Relaxed structures: Bi2VSbO8

Hydrostatic pressure was applied to Bi2VSbO8. The atoms and the lattice relaxed at each pressure.

Bi2VSbO8 (I-4), relaxed in AM05+U (VASP):
{"group": "I-4", "cell": {"a": 5.252, "c": 11.477}, "sites": [["Bi", "2a", 0, 0, 0], ["Bi", "2c", 0, 0.5, 0.25], ["O", "8g", 0.1614, 0.2309, 0.4176], ["O", "8g", 0.1625, 0.7661, 0.835], ["Sb", "2d", 0, 0.5, 0.75], ["V", "2b", 0, 0, 0.5]]}

Bi2VSbO8 (I-4), relaxed in mBEEF (VASP):
{"group": "I-4", "cell": {"a": 5.252, "c": 11.629}, "sites": [["Bi", "2a", 0, 0, 0], ["Bi", "2c", 0, 0.5, 0.25], ["O", "8g", 0.1565, 0.2306, 0.4202], ["O", "8g", 0.1579, 0.767, 0.8325], ["Sb", "2d", 0, 0.5, 0.75], ["V", "2b", 0, 0, 0.5]]}

Bi2VSbO8 (I-4), relaxed in AM05 (SIESTA):
{"group": "I-4", "cell": {"a": 5.274, "c": 11.535}, "sites": [["Bi", "2a", 0, 0, 0], ["Bi", "2d", 0, 0.5, 0.75], ["O", "8g", 0.1607, 0.2748, 0.1676], ["O", "8g", 0.1644, 0.7336, 0.5865], ["Sb", "2b", 0, 0, 0.5], ["V", "2c", 0, 0.5, 0.25]]}

Bi2VSbO8 (I-4), at 5 GPa, relaxed in r2SCAN (our DFT code):
{"group": "I-4", "cell": {"a": 5.196, "c": 11.347}, "sites": [["Bi", "2a", 0, 0, 0], ["Bi", "2d", 0, 0.5, 0.75], ["O", "8g", 0.1603, 0.2712, 0.1674], ["O", "8g", 0.1613, 0.7348, 0.585], ["Sb", "2b", 0, 0, 0.5], ["V", "2c", 0, 0.5, 0.25]]}

Bi2VSbO8 (I-4), at 5 GPa, relaxed in PBEsol (our DFT code):
{"group": "I-4", "cell": {"a": 5.187, "c": 11.277}, "sites": [["Bi", "2a", 0, 0, 0], ["Bi", "2d", 0, 0.5, 0.75], ["O", "8g", 0.1632, 0.2728, 0.1665], ["O", "8g", 0.1645, 0.7346, 0.5863], ["Sb", "2b", 0, 0, 0.5], ["V", "2c", 0, 0.5, 0.25]]}

Bi2VSbO8 (I-4), at 5 GPa, relaxed in mBEEF (VASP):
{"group": "I-4", "cell": {"a": 5.204, "c": 11.408}, "sites": [["Bi", "2a", 0, 0, 0], ["Bi", "2d", 0, 0.5, 0.75], ["O", "8g", 0.1599, 0.2706, 0.1683], ["O", "8g", 0.1607, 0.7337, 0.5842], ["Sb", "2b", 0, 0, 0.5], ["V", "2c", 0, 0.5, 0.25]]}

Bi2VSbO8 (I-4), at 5 GPa, relaxed in HSE06 (our DFT code):
{"group": "I-4", "cell": {"a": 5.187, "c": 11.35}, "sites": [["Bi", "2a", 0, 0, 0], ["Bi", "2d", 0, 0.5, 0.75], ["O", "8g", 0.1586, 0.2722, 0.1682], ["O", "8g", 0.1594, 0.7338, 0.5842], ["Sb", "2b", 0, 0, 0.5], ["V", "2c", 0, 0.5, 0.25]]}

Bi2VSbO8 (I-4), at 5 GPa, relaxed in AM05 (SIESTA):
{"group": "I-4", "cell": {"a": 5.227, "c": 11.317}, "sites": [["Bi", "2a", 0, 0, 0], ["Bi", "2d", 0, 0.5, 0.75], ["O", "8g", 0.1655, 0.277, 0.1656], ["O", "8g", 0.1691, 0.7361, 0.5885], ["Sb", "2b", 0, 0, 0.5], ["V", "2c", 0, 0.5, 0.25]]}

Bi2VSbO8 (I-4), at 10 GPa, relaxed in r2SCAN (our DFT code):
{"group": "I-4", "cell": {"a": 5.154, "c": 11.186}, "sites": [["Bi", "2a", 0, 0, 0], ["Bi", "2d", 0, 0.5, 0.75], ["O", "8g", 0.1638, 0.2726, 0.166], ["O", "8g", 0.1645, 0.736, 0.5864], ["Sb", "2b", 0, 0, 0.5], ["V", "2c", 0, 0.5, 0.25]]}

Bi2VSbO8 (I-4), at 10 GPa, relaxed in PBEsol (our DFT code):
{"group": "I-4", "cell": {"a": 5.145, "c": 11.109}, "sites": [["Bi", "2a", 0, 0, 0], ["Bi", "2d", 0, 0.5, 0.75], ["O", "8g", 0.1672, 0.2745, 0.1649], ["O", "8g", 0.1682, 0.7362, 0.5878], ["Sb", "2b", 0, 0, 0.5], ["V", "2c", 0, 0.5, 0.25]]}

Bi2VSbO8 (I-4), at 10 GPa, relaxed in mBEEF (VASP):
{"group": "I-4", "cell": {"a": 5.163, "c": 11.221}, "sites": [["Bi", "2a", 0, 0, 0], ["Bi", "2c", 0, 0.5, 0.25], ["O", "8g", 0.1637, 0.2278, 0.4167], ["O", "8g", 0.1639, 0.7651, 0.8357], ["Sb", "2d", 0, 0.5, 0.75], ["V", "2b", 0, 0, 0.5]]}

Bi2VSbO8 (I-4), at 10 GPa, relaxed in HSE06 (our DFT code):
{"group": "I-4", "cell": {"a": 5.145, "c": 11.189}, "sites": [["Bi", "2a", 0, 0, 0], ["Bi", "2d", 0, 0.5, 0.75], ["O", "8g", 0.162, 0.2735, 0.1667], ["O", "8g", 0.1623, 0.7348, 0.5856], ["Sb", "2b", 0, 0, 0.5], ["V", "2c", 0, 0.5, 0.25]]}

Bi2VSbO8 (I-4), at 10 GPa, relaxed in AM05 (SIESTA):
{"group": "I-4", "cell": {"a": 5.187, "c": 11.132}, "sites": [["Bi", "2a", 0, 0, 0], ["Bi", "2c", 0, 0.5, 0.25], ["O", "8g", 0.1699, 0.2211, 0.414], ["O", "8g", 0.1737, 0.7613, 0.8403], ["Sb", "2d", 0, 0.5, 0.75], ["V", "2b", 0, 0, 0.5]]}

Bi2VSbO8 (I-4), at 20 GPa, relaxed in r2SCAN (our DFT code):
{"group": "I-4", "cell": {"a": 5.085, "c": 10.908}, "sites": [["Bi", "2a", 0, 0, 0], ["Bi", "2d", 0, 0.5, 0.75], ["O", "8g", 0.1708, 0.2756, 0.1634], ["O", "8g", 0.1709, 0.7389, 0.5889], ["Sb", "2b", 0, 0, 0.5], ["V", "2c", 0, 0.5, 0.25]]}

Bi2VSbO8 (I-4), at 20 GPa, relaxed in PBEsol (our DFT code):
{"group": "I-4", "cell": {"a": 5.076, "c": 10.817}, "sites": [["Bi", "2a", 0, 0, 0], ["Bi", "2d", 0, 0.5, 0.75], ["O", "8g", 0.1748, 0.2778, 0.1621], ["O", "8g", 0.1755, 0.74, 0.5906], ["Sb", "2b", 0, 0, 0.5], ["V", "2c", 0, 0.5, 0.25]]}

Bi2VSbO8 (I-4), at 20 GPa, relaxed in AM05+U (VASP):
{"group": "I-4", "cell": {"a": 5.093, "c": 10.797}, "sites": [["Bi", "2a", 0, 0, 0], ["Bi", "2c", 0, 0.5, 0.25], ["O", "8g", 0.1781, 0.2232, 0.411], ["O", "8g", 0.1783, 0.7582, 0.8415], ["Sb", "2d", 0, 0.5, 0.75], ["V", "2b", 0, 0, 0.5]]}

Bi2VSbO8 (I-4), at 20 GPa, relaxed in mBEEF (VASP):
{"group": "I-4", "cell": {"a": 5.089, "c": 10.929}, "sites": [["Bi", "2a", 0, 0, 0], ["Bi", "2d", 0, 0.5, 0.75], ["O", "8g", 0.1702, 0.7374, 0.5883], ["O", "8g", 0.1708, 0.2755, 0.1639], ["Sb", "2b", 0, 0, 0.5], ["V", "2c", 0, 0.5, 0.25]]}

Bi2VSbO8 (I-4), at 20 GPa, relaxed in HSE06 (our DFT code):
{"group": "I-4", "cell": {"a": 5.075, "c": 10.916}, "sites": [["Bi", "2a", 0, 0, 0], ["Bi", "2d", 0, 0.5, 0.75], ["O", "8g", 0.1685, 0.7375, 0.588], ["O", "8g", 0.1686, 0.2764, 0.1642], ["Sb", "2b", 0, 0, 0.5], ["V", "2c", 0, 0.5, 0.25]]}

Bi2VSbO8 (I-4), at 20 GPa, relaxed in AM05 (SIESTA):
{"group": "I-4", "cell": {"a": 5.12, "c": 10.819}, "sites": [["Bi", "2a", 0, 0, 0], ["Bi", "2d", 0, 0.5, 0.75], ["O", "8g", 0.1772, 0.2817, 0.1612], ["O", "8g", 0.1821, 0.7441, 0.5934], ["Sb", "2b", 0, 0, 0.5], ["V", "2c", 0, 0.5, 0.25]]}
